Crystal record: BeHg2S3 (Cmc21)

BeHg2S3 was derived from MgHg2S3 (Cmc21) by replacing Mg by Be.

How was it computed?
VASP relaxed the cell in r2SCAN, with PBE PAW potentials (Be, S, Hg), a 450 eV cutoff, Gaussian smearing of 0.02 eV. A copy was also relaxed with the hybrid HSE06 (VASP) and PBEsol (Quantum ESPRESSO).

Computing times, on virtual CPUs of a shared Intel Xeon server
Method | k-points | One run
r2SCAN (VASP) | 5×5×4 | not given
PBEsol (Quantum ESPRESSO) | 5×5×4 | 1.9 min on 6 CPUs
revPBE0 (VASP) | 3×3×2 | not given
HSE06 (VASP) | 3×3×3 | not given
One run is the wall time to compute the 12-atom cell from scratch, at fixed geometry with those k-points, plus any analysis of its bands, orbitals and charges, which differs between methods. Semilocal runs correct the energies, forces and stresses of HSE06 (VASP) for a coarse k-mesh, and a single run's time leaves them out.

Spin-orbit coupling is left out of the properties listed below, though the crystal holds Hg. The formation energy's elemental references include the S8 molecule. The HSE06 k-mesh is coarse, which can put its gap about 0.05 eV off.

What does the calculation predict?
Property | Method and value
Band gap (eV) | r2SCAN gives 1.22, HSE06 gives 1.85, PBEsol gives 0.79
Formation energy (eV/atom) | r2SCAN gives −0.514, HSE06 gives −0.503, PBEsol gives −0.467
Volume per atom (Å³) | r2SCAN gives 21.37, HSE06 gives 21.24, PBEsol gives 20.79
Bulk modulus (GPa) | r2SCAN gives 70, PBEsol gives 71

In r2SCAN the gap is direct; the valence edge is mainly S p and Hg d; the conduction edge is mainly Hg s and S s. revPBE0 typically makes a semiconductor's gap 0.6 eV too wide. The hybrid revPBE0 in the program VASP disagrees on the band gap, giving 2.52 eV.

What is known of its stability?
At 0 K, PBEsol finds no imaginary vibration at the zone centre.

Where are the atoms?
data_BeHg2S3
_symmetry_space_group_name_H-M 'Cmc21'
_symmetry_Int_Tables_number 36
_cell_length_a 11.764
_cell_length_b 6.82
_cell_length_c 6.392
_cell_angle_alpha 90
_cell_angle_beta 90
_cell_angle_gamma 90
loop_
_atom_site_label
_atom_site_fract_x
_atom_site_fract_y
_atom_site_fract_z
Be1 0 0.1532 0.9935
S1 0 0.1188 0.3309
S2 0.3543 0.1902 0.3994
Hg1 0.1569 0.3263 0.4988